Relaxed structures: GaAl3N4

In GaAl3N4, every N atom was replaced by As or Sb. Each began in the structure of GaAl3N4, and the atoms and the lattice relaxed within its symmetry.

GaAl3N4 (Pm), relaxed in PBEsol (VASP):
{"group": "Pm", "cell": {"a": 5.043, "b": 3.13, "c": 5.417, "beta": 90.03}, "sites": [["Al", "1a", 0.5006, 0, 0.8317], ["Al", "1b", 0.5005, 0.5, 0.3348], ["Al", "1b", 0.9998, 0.5, 0.6674], ["Ga", "1a", 0.999, 0, 0.1663], ["N", "1a", 0.1227, 0, 0.8264], ["N", "1a", 0.6108, 0, 0.1663], ["N", "1b", 0.1246, 0.5, 0.3401], ["N", "1b", 0.622, 0.5, 0.6671]]}

GaAl3N4 (Pm), relaxed in LDA (Quantum ESPRESSO):
{"group": "Pm", "cell": {"a": 5.01, "b": 3.107, "c": 5.378, "beta": 90.03}, "sites": [["Al", "1a", 0.5005, 0, 0.8317], ["Al", "1b", 0.5003, 0.5, 0.3348], ["Al", "1b", 0.9998, 0.5, 0.6673], ["Ga", "1a", 0.9988, 0, 0.1662], ["N", "1a", 0.1228, 0, 0.8266], ["N", "1a", 0.6111, 0, 0.1663], ["N", "1b", 0.1246, 0.5, 0.3399], ["N", "1b", 0.6221, 0.5, 0.6671]]}

GaAl3As4 (Pm), relaxed in PBEsol (VASP):
{"group": "Pm", "cell": {"a": 6.586, "b": 4.009, "c": 6.931, "beta": 90.02}, "sites": [["Al", "1a", 0.4974, 0, 0.8334], ["Al", "1b", 0.498, 0.5, 0.3332], ["Al", "1b", 0.9968, 0.5, 0.667], ["As", "1a", 0.1228, 0, 0.8333], ["As", "1a", 0.6228, 0, 0.1668], ["As", "1b", 0.123, 0.5, 0.333], ["As", "1b", 0.6227, 0.5, 0.667], ["Ga", "1a", 0.9966, 0, 0.1665]]}

GaAl3As4 (Pm), relaxed in LDA (Quantum ESPRESSO):
{"group": "Pm", "cell": {"a": 6.535, "b": 3.975, "c": 6.874, "beta": 90.02}, "sites": [["Al", "1a", 0.4974, 0, 0.8335], ["Al", "1b", 0.4979, 0.5, 0.3331], ["Al", "1b", 0.9967, 0.5, 0.667], ["As", "1a", 0.1229, 0, 0.8333], ["As", "1a", 0.6229, 0, 0.1668], ["As", "1b", 0.123, 0.5, 0.3329], ["As", "1b", 0.6227, 0.5, 0.667], ["Ga", "1a", 0.9965, 0, 0.1664]]}

GaAl3Sb4 (Pm), relaxed in PBEsol (VASP):
{"group": "Pm", "cell": {"a": 7.145, "b": 4.344, "c": 7.51, "beta": 90.02}, "sites": [["Al", "1a", 0.4971, 0, 0.8339], ["Al", "1b", 0.4975, 0.5, 0.3328], ["Al", "1b", 0.9967, 0.5, 0.6667], ["Ga", "1a", 0.9969, 0, 0.1666], ["Sb", "1a", 0.1224, 0, 0.8345], ["Sb", "1a", 0.6247, 0, 0.167], ["Sb", "1b", 0.1223, 0.5, 0.3316], ["Sb", "1b", 0.6224, 0.5, 0.6669]]}

GaAl3Sb4 (Pm), relaxed in LDA (Quantum ESPRESSO):
{"group": "Pm", "cell": {"a": 7.07, "b": 4.296, "c": 7.426, "beta": 90.01}, "sites": [["Al", "1a", 0.497, 0, 0.8337], ["Al", "1b", 0.4976, 0.5, 0.3325], ["Al", "1b", 0.9964, 0.5, 0.667], ["Ga", "1a", 0.9969, 0, 0.1669], ["Sb", "1a", 0.1225, 0, 0.8346], ["Sb", "1a", 0.6248, 0, 0.1668], ["Sb", "1b", 0.1224, 0.5, 0.332], ["Sb", "1b", 0.6224, 0.5, 0.6666]]}
